Relaxed structures: InAl8

Films of InAl8 with (001) faces were cut to different thicknesses. Each has the bulk's composition, and bare surfaces. The in-plane lattice was held at the bulk's, and all atoms relaxed.

InAl8 (I4/mmm), relaxed in r2SCAN:
{"group": "I4/mmm", "cell": {"a": 8.746, "c": 4.006}, "sites": [["Al", "8h", 0.1736, 0.1736, 0.5], ["Al", "8i", 0, 0.3394, 0], ["In", "2a", 0, 0, 0]]}

The (001) surface of InAl8 (I4/mmm), 4.0 Å film, relaxed in r2SCAN:
18
Lattice="8.7453 0 0 0 8.7453 0 0 0 15.0034" pbc="T T F"
In 4.373 4.373 5.595
Al 4.373 1.375 6.394
Al 1.375 4.373 6.394
Al 7.37 4.373 6.394
Al 4.373 7.37 6.394
Al 1.4 1.4 6.685
Al 7.345 1.4 6.685
Al 1.4 7.345 6.685
Al 7.345 7.345 6.685
Al 2.972 2.972 8.318
Al 5.773 2.972 8.318
Al 2.972 5.773 8.318
Al 5.773 5.773 8.318
Al 2.998 0 8.61
Al 5.748 0 8.61
Al 0 2.998 8.61
Al 0 5.748 8.61
In 0 0 9.408

The (001) surface of InAl8 (I4/mmm), 4.0 Å film, relaxed in PBEsol:
18
Lattice="8.8042 0 0 0 8.8042 0 0 0 15.0034" pbc="T T F"
In 4.402 4.402 5.756
Al 4.402 1.403 6.414
Al 1.403 4.402 6.414
Al 7.401 4.402 6.414
Al 4.402 7.401 6.414
Al 1.42 1.42 6.637
Al 7.384 1.42 6.637
Al 1.42 7.384 6.637
Al 7.384 7.384 6.637
Al 2.982 2.982 8.366
Al 5.822 2.982 8.366
Al 2.982 5.822 8.366
Al 5.822 5.822 8.366
Al 2.999 0 8.589
Al 5.805 0 8.589
Al 0 2.999 8.589
Al 0 5.805 8.589
In 0 0 9.247

The (001) surface of InAl8 (I4/mmm), 4.0 Å film, relaxed in r2SCAN+SOC:
18
Lattice="8.7437 0 0 0 8.7437 0 0 0 15.0034" pbc="T T F"
In 4.372 4.372 5.602
Al 4.372 1.375 6.394
Al 1.375 4.372 6.394
Al 7.368 4.372 6.394
Al 4.372 7.368 6.394
Al 1.4 1.4 6.684
Al 7.344 1.4 6.684
Al 1.4 7.344 6.684
Al 7.344 7.344 6.684
Al 2.972 2.972 8.319
Al 5.772 2.972 8.319
Al 2.972 5.772 8.319
Al 5.772 5.772 8.319
Al 2.997 0 8.61
Al 5.747 0 8.61
Al 0 2.997 8.61
Al 0 5.747 8.61
In 0 0 9.402

The (001) surface of InAl8 (I4/mmm), 6.0 Å film, relaxed in r2SCAN:
27
Lattice="8.7453 0 0 0 8.7453 0 0 0 17.0068" pbc="T T F"
In 4.373 4.373 6.121
Al 1.517 1.517 6.489
Al 7.229 1.517 6.489
Al 1.517 7.229 6.489
Al 7.229 7.229 6.489
Al 4.373 1.4 6.558
Al 1.4 4.373 6.558
Al 7.345 4.373 6.558
Al 4.373 7.345 6.558
In 0 0 8.503
Al 2.936 0 8.503
Al 5.809 0 8.503
Al 0 2.936 8.503
Al 2.931 2.931 8.503
Al 5.814 2.931 8.503
Al 0 5.809 8.503
Al 2.931 5.814 8.503
Al 5.814 5.814 8.503
Al 4.373 1.4 10.449
Al 1.4 4.373 10.449
Al 7.345 4.373 10.449
Al 4.373 7.345 10.449
Al 1.517 1.517 10.518
Al 7.229 1.517 10.518
Al 1.517 7.229 10.518
Al 7.229 7.229 10.518
In 4.373 4.373 10.886

The (001) surface of InAl8 (I4/mmm), 6.0 Å film, relaxed in PBEsol:
27
Lattice="8.8042 0 0 0 8.8042 0 0 0 17.0068" pbc="T T F"
In 4.402 4.402 6.136
Al 1.532 1.532 6.502
Al 7.272 1.532 6.502
Al 1.532 7.272 6.502
Al 7.272 7.272 6.502
Al 4.402 1.414 6.554
Al 1.414 4.402 6.554
Al 7.39 4.402 6.554
Al 4.402 7.39 6.554
In 0 0 8.503
Al 2.967 0 8.503
Al 5.837 0 8.503
Al 0 2.967 8.503
Al 2.958 2.958 8.503
Al 5.846 2.958 8.503
Al 0 5.837 8.503
Al 2.958 5.846 8.503
Al 5.846 5.846 8.503
Al 4.402 1.414 10.453
Al 1.532 1.532 10.504
Al 7.272 1.532 10.504
Al 1.414 4.402 10.453
Al 7.39 4.402 10.453
Al 1.532 7.272 10.504
Al 7.272 7.272 10.504
Al 4.402 7.39 10.453
In 4.402 4.402 10.871

The (001) surface of InAl8 (I4/mmm), 6.0 Å film, relaxed in r2SCAN+SOC:
27
Lattice="8.7437 0 0 0 8.7437 0 0 0 17.0068" pbc="T T F"
In 4.372 4.372 6.128
Al 1.515 1.515 6.489
Al 7.229 1.515 6.489
Al 1.515 7.229 6.489
Al 7.229 7.229 6.489
Al 4.372 1.401 6.558
Al 1.401 4.372 6.558
Al 7.343 4.372 6.558
Al 4.372 7.343 6.558
In 0 0 8.503
Al 2.936 0 8.503
Al 5.807 0 8.503
Al 0 2.936 8.503
Al 2.928 2.928 8.503
Al 5.816 2.928 8.503
Al 0 5.807 8.503
Al 2.928 5.816 8.503
Al 5.816 5.816 8.503
Al 4.372 1.401 10.449
Al 1.401 4.372 10.449
Al 7.343 4.372 10.449
Al 4.372 7.343 10.449
Al 1.515 1.515 10.518
Al 7.229 1.515 10.518
Al 1.515 7.229 10.518
Al 7.229 7.229 10.518
In 4.372 4.372 10.879

The (001) surface of InAl8 (I4/mmm), 8.0 Å film, relaxed in r2SCAN:
36
Lattice="8.7453 0 0 0 8.7453 0 0 0 19.0102" pbc="T T F"
In 4.373 4.373 6.116
Al 1.472 1.472 6.448
Al 7.273 1.472 6.448
Al 1.472 7.273 6.448
Al 7.273 7.273 6.448
Al 4.373 1.403 6.528
Al 1.403 4.373 6.528
Al 7.342 4.373 6.528
Al 4.373 7.342 6.528
Al 2.948 0 8.525
Al 5.797 0 8.525
Al 0 2.948 8.525
Al 2.865 2.865 8.457
Al 5.88 2.865 8.457
Al 0 5.797 8.525
Al 2.865 5.88 8.457
Al 5.88 5.88 8.457
In 0 0 8.554
Al 4.373 1.425 10.486
Al 1.425 4.373 10.486
In 4.373 4.373 10.456
Al 7.321 4.373 10.486
Al 4.373 7.321 10.486
Al 1.507 1.507 10.554
Al 7.238 1.507 10.554
Al 1.507 7.238 10.554
Al 7.238 7.238 10.554
Al 2.97 0 12.483
Al 5.776 0 12.483
Al 0 2.97 12.483
Al 0 5.776 12.483
Al 2.901 2.901 12.562
Al 5.845 2.901 12.562
Al 2.901 5.845 12.562
Al 5.845 5.845 12.562
In 0 0 12.894

The (001) surface of InAl8 (I4/mmm), 8.0 Å film, relaxed in PBEsol:
36
Lattice="8.8042 0 0 0 8.8042 0 0 0 19.0102" pbc="T T F"
In 4.402 4.402 6.154
Al 1.479 1.479 6.444
Al 7.325 1.479 6.444
Al 1.479 7.325 6.444
Al 7.325 7.325 6.444
Al 4.402 1.409 6.521
Al 1.409 4.402 6.521
Al 7.395 4.402 6.521
Al 4.402 7.395 6.521
Al 2.961 0 8.529
Al 5.843 0 8.529
Al 2.886 2.886 8.459
Al 5.918 2.886 8.459
Al 0 2.961 8.529
Al 0 5.843 8.529
Al 2.886 5.918 8.459
Al 5.918 5.918 8.459
In 0 0 8.561
In 4.402 4.402 10.449
Al 4.402 1.441 10.481
Al 1.441 4.402 10.481
Al 7.363 4.402 10.481
Al 4.402 7.363 10.481
Al 1.516 1.516 10.551
Al 7.289 1.516 10.551
Al 1.516 7.289 10.551
Al 7.289 7.289 10.551
Al 2.993 0 12.489
Al 5.811 0 12.489
Al 0 2.993 12.489
Al 0 5.811 12.489
Al 2.923 2.923 12.566
Al 5.881 2.923 12.566
Al 2.923 5.881 12.566
Al 5.881 5.881 12.566
In 0 0 12.856

The (001) surface of InAl8 (I4/mmm), 8.0 Å film, relaxed in r2SCAN+SOC:
36
Lattice="8.7437 0 0 0 8.7437 0 0 0 19.0102" pbc="T T F"
In 4.372 4.372 6.117
Al 1.471 1.471 6.447
Al 7.272 1.471 6.447
Al 1.471 7.272 6.447
Al 7.272 7.272 6.447
Al 4.372 1.403 6.526
Al 1.403 4.372 6.526
Al 7.34 4.372 6.526
Al 4.372 7.34 6.526
Al 2.948 0 8.524
Al 5.796 0 8.524
Al 0 2.948 8.524
Al 2.865 2.865 8.457
Al 5.879 2.865 8.457
Al 0 5.796 8.524
Al 2.865 5.879 8.457
Al 5.879 5.879 8.457
In 0 0 8.555
Al 4.372 1.424 10.486
Al 1.424 4.372 10.486
In 4.372 4.372 10.455
Al 7.32 4.372 10.486
Al 4.372 7.32 10.486
Al 1.507 1.507 10.553
Al 7.236 1.507 10.553
Al 1.507 7.236 10.553
Al 7.236 7.236 10.553
Al 2.969 0 12.484
Al 5.775 0 12.484
Al 0 2.969 12.484
Al 0 5.775 12.484
Al 2.901 2.901 12.564
Al 5.843 2.901 12.564
Al 2.901 5.843 12.564
Al 5.843 5.843 12.564
In 0 0 12.893
